Relaxed structures: YInO3

In YInO3, every In atom was replaced by Al, Sc or Tl. Each began in the structure of YInO3, and the atoms and the lattice relaxed within its symmetry.

YTlO3 (R32), relaxed in PBE:
{"group": "R32", "cell": {"a": 5.789, "c": 15.545}, "sites": [["O", "9d", 0, 0.2887, 0], ["O", "9e", 0, 0.6986, 0.5], ["Tl", "6c", 0, 0, 0.3927], ["Y", "6c", 0, 0, 0.1082]]}

YTlO3 (R32), held on the lattice of YInO3, relaxed in PBE:
{"group": "R32", "cell": {"a": 5.668, "c": 15.184}, "sites": [["O", "9d", 0, 0.2885, 0], ["O", "9e", 0, 0.7015, 0.5], ["Tl", "6c", 0, 0, 0.3915], ["Y", "6c", 0, 0, 0.1092]]}
